Relaxed structures: GaGeSb

Films of GaGeSb were cut with (11-20) or (10-11) faces. Each has the bulk's composition, and bare surfaces. Indices refer to the conventional cell of the ordered crystal (R-3m). The in-plane lattice was held at the bulk's, and all atoms relaxed.

The (11-20) surface of GaGeSb (R-3m), 8.4 Å film, relaxed in r2SCAN:
24
Lattice="10.7453 -0.0044 0 -1.6567 7.1243 0 0 0 19.311" pbc="T T F"
Sb 1.958 1.562 6.096
Sb 7.13 5.558 6.096
Ge 4.408 2.346 6.725
Ge 4.681 4.774 6.725
Ga 0.403 3.485 6.896
Ga 8.685 3.634 6.896
Ga 1.183 0.368 8.374
Ga 7.905 6.752 8.374
Ge 5.457 1.245 8.633
Ge 3.632 5.875 8.633
Sb 8.048 1.824 8.709
Sb 1.041 5.296 8.709
Sb 1.869 1.734 10.602
Sb 7.219 5.386 10.602
Ge 4.46 2.313 10.678
Ge 4.628 4.807 10.678
Ga 8.733 3.19 10.937
Ga 0.355 3.93 10.937
Ga 9.514 0.072 12.415
Ga -0.425 7.048 12.415
Ge 5.509 1.211 12.586
Ge 3.579 5.908 12.586
Sb 7.958 1.996 13.215
Sb 1.13 5.124 13.215

The (11-20) surface of GaGeSb (R-3m), 8.4 Å film, relaxed in PBEsol:
24
Lattice="10.7235 -0.0002 0 -1.6506 7.0979 0 0 0 19.311" pbc="T T F"
Sb 1.957 1.558 6.086
Sb 7.116 5.539 6.086
Ge 4.403 2.334 6.724
Ge 4.67 4.764 6.724
Ga 0.406 3.46 6.939
Ga 8.667 3.637 6.939
Ga 1.176 0.383 8.359
Ga 7.897 6.715 8.359
Ge 5.45 1.241 8.643
Ge 3.623 5.856 8.643
Sb 8.04 1.807 8.734
Sb 1.033 5.29 8.734
Sb 1.858 1.742 10.577
Sb 7.215 5.356 10.577
Ge 4.448 2.307 10.668
Ge 4.624 4.79 10.668
Ga 8.722 3.166 10.952
Ga 0.351 3.932 10.952
Ga 9.492 0.088 12.372
Ga -0.419 7.009 12.372
Ge 5.495 1.215 12.587
Ge 3.577 5.882 12.587
Sb 7.941 1.991 13.225
Sb 1.132 5.107 13.225

The (10-11) surface of GaGeSb (R-3m), 14.5 Å film, relaxed in r2SCAN:
24
Lattice="10.7453 -0.0038 0 -0.8284 4.1409 0 0 0 25.7624" pbc="T T F"
Sb 1.918 0.384 6.161
Ge 4.362 0.873 6.968
Ga 0.623 2.278 7.432
Ga 8.95 1.79 7.628
Ge 4.52 3.058 8.169
Sb 7.144 3.582 8.307
Sb 1.06 2.365 10.064
Ge 3.624 2.878 10.496
Ga 7.907 3.735 10.891
Ga 0.376 0.075 11.18
Ge 4.623 0.925 11.74
Sb 7.219 1.444 12.018
Sb 1.045 0.209 13.745
Ge 3.641 0.728 14.022
Ga 7.888 1.578 14.583
Ga 10.274 2.055 14.871
Ge 3.811 2.916 15.266
Sb 6.376 3.429 15.698
Sb 0.292 2.212 17.456
Ge 2.916 2.737 17.593
Ga 9.231 4 18.134
Ga 6.812 3.516 18.331
Ge 3.902 0.78 18.795
Sb 6.346 1.269 19.601

The (10-11) surface of GaGeSb (R-3m), 14.5 Å film, relaxed in PBEsol:
24
Lattice="10.7235 -0.0002 0 -0.8253 4.1256 0 0 0 25.7624" pbc="T T F"
Sb 1.893 0.379 6.159
Ge 4.344 0.869 6.965
Ga 0.65 2.275 7.47
Ga 8.954 1.791 7.678
Ge 4.492 3.044 8.177
Sb 7.113 3.568 8.305
Sb 1.07 2.359 10.087
Ge 3.631 2.872 10.509
Ga 7.887 3.723 10.871
Ga 0.366 0.073 11.186
Ge 4.623 0.925 11.748
Sb 7.213 1.443 12.02
Sb 1.034 0.207 13.742
Ge 3.625 0.725 14.014
Ga 7.882 1.577 14.577
Ga 10.259 2.052 14.891
Ge 3.792 2.904 15.253
Sb 6.353 3.416 15.676
Sb 0.309 2.207 17.458
Ge 2.931 2.732 17.585
Ga 9.192 3.984 18.084
Ga 6.773 3.5 18.292
Ge 3.904 0.781 18.797
Sb 6.355 1.271 19.604
